Relaxed structures: Zr2Co3Ni

Biaxial strain was applied to Zr2Co3Ni in the (10-10) plane. Positive strain is tensile. Indices refer to the conventional cell of the ordered crystal (R-3m). On the cubic axes of the simpler crystal in which Co and Ni aren't told apart, (10-10) is of the type {211}. The atoms and the rest of the lattice relaxed, so that the only stress is the imposed one.

Zr2Co3Ni (R-3m), -0.75% biaxial strain in the (10-10) plane, relaxed in r2SCAN:
{"group": "C2/m", "cell": {"a": 8.31, "b": 4.827, "c": 4.814, "beta": 124.2}, "sites": [["Co", "2c", 0, 0, 0.5], ["Co", "4e", 0.25, 0.25, 0], ["Ni", "2a", 0, 0, 0], ["Zr", "4i", 0.1246, 0.5, 0.3742]]}

Zr2Co3Ni (R-3m), -0.75% biaxial strain in the (10-10) plane, relaxed in PBEsol:
{"group": "C2/m", "cell": {"a": 8.269, "b": 4.798, "c": 4.788, "beta": 124.25}, "sites": [["Co", "2c", 0, 0, 0.5], ["Co", "4e", 0.25, 0.25, 0], ["Ni", "2a", 0, 0, 0], ["Zr", "4i", 0.1244, 0.5, 0.3746]]}

Zr2Co3Ni (R-3m), -0.75% biaxial strain in the (10-10) plane, relaxed in HSE06:
{"group": "C2/m", "cell": {"a": 8.219, "b": 4.841, "c": 4.78, "beta": 123.41}, "sites": [["Co", "2c", 0, 0, 0.5], ["Co", "4e", 0.25, 0.25, 0], ["Ni", "2a", 0, 0, 0], ["Zr", "4i", 0.1258, 0.5, 0.3723]]}

Zr2Co3Ni (R-3m), +0.75% biaxial strain in the (10-10) plane, relaxed in r2SCAN:
{"group": "C2/m", "cell": {"a": 8.373, "b": 4.9, "c": 4.853, "beta": 125.24}, "sites": [["Co", "2c", 0, 0, 0.5], ["Co", "4f", 0.25, 0.25, 0.5], ["Ni", "2a", 0, 0, 0], ["Zr", "4i", 0.1247, 0.5, 0.873]]}

Zr2Co3Ni (R-3m), +0.75% biaxial strain in the (10-10) plane, relaxed in PBEsol:
{"group": "C2/m", "cell": {"a": 8.324, "b": 4.87, "c": 4.828, "beta": 125.22}, "sites": [["Co", "2c", 0, 0, 0.5], ["Co", "4f", 0.25, 0.25, 0.5], ["Ni", "2a", 0, 0, 0], ["Zr", "4i", 0.1245, 0.5, 0.8724]]}

Zr2Co3Ni (R-3m), +0.75% biaxial strain in the (10-10) plane, relaxed in HSE06:
{"group": "C2/m", "cell": {"a": 8.303, "b": 4.915, "c": 4.814, "beta": 124.81}, "sites": [["Co", "2c", 0, 0, 0.5], ["Co", "4e", 0.25, 0.25, 0], ["Ni", "2a", 0, 0, 0], ["Zr", "4i", 0.1263, 0.5, 0.3755]]}

Zr2Co3Ni (R-3m), +1.5% biaxial strain in the (10-10) plane, relaxed in r2SCAN:
{"group": "C2/m", "cell": {"a": 8.324, "b": 4.936, "c": 4.873, "beta": 124.97}, "sites": [["Co", "2c", 0, 0, 0.5], ["Co", "4f", 0.25, 0.25, 0.5], ["Ni", "2a", 0, 0, 0], ["Zr", "4i", 0.1247, 0.5, 0.8719]]}

Zr2Co3Ni (R-3m), +1.5% biaxial strain in the (10-10) plane, relaxed in PBEsol:
{"group": "C2/m", "cell": {"a": 8.276, "b": 4.907, "c": 4.848, "beta": 124.96}, "sites": [["Co", "2c", 0, 0, 0.5], ["Co", "4f", 0.25, 0.25, 0.5], ["Ni", "2a", 0, 0, 0], ["Zr", "4i", 0.1244, 0.5, 0.8715]]}

Zr2Co3Ni (R-3m), +1.5% biaxial strain in the (10-10) plane, relaxed in HSE06:
{"group": "C2/m", "cell": {"a": 8.33, "b": 4.951, "c": 4.831, "beta": 125.34}, "sites": [["Co", "2c", 0, 0, 0.5], ["Co", "4f", 0.25, 0.25, 0.5], ["Ni", "2a", 0, 0, 0], ["Zr", "4i", 0.1265, 0.5, 0.8759]]}

Zr2Co3Ni (R-3m), +1.5% biaxial strain in the (10-10) plane, other dimensions held, relaxed in r2SCAN:
{"group": "C2/m", "cell": {"a": 8.423, "b": 4.936, "c": 4.881, "beta": 125.11}, "sites": [["Co", "2c", 0, 0, 0.5], ["Co", "4f", 0.25, 0.25, 0.5], ["Ni", "2a", 0, 0, 0], ["Zr", "4i", 0.1248, 0.5, 0.8729]]}

Zr2Co3Ni (R-3m), +1.5% biaxial strain in the (10-10) plane, other dimensions held, relaxed in PBEsol:
{"group": "C2/m", "cell": {"a": 8.373, "b": 4.907, "c": 4.856, "beta": 125.08}, "sites": [["Co", "2c", 0, 0, 0.5], ["Co", "4f", 0.25, 0.25, 0.5], ["Ni", "2a", 0, 0, 0], ["Zr", "4i", 0.1246, 0.5, 0.8723]]}

Zr2Co3Ni (R-3m), +1.5% biaxial strain in the (10-10) plane, other dimensions held, relaxed in HSE06:
{"group": "C2/m", "cell": {"a": 8.37, "b": 4.951, "c": 4.844, "beta": 124.79}, "sites": [["Co", "2c", 0, 0, 0.5], ["Co", "4e", 0.25, 0.25, 0], ["Ni", "2a", 0, 0, 0], ["Zr", "4i", 0.1265, 0.5, 0.3758]]}
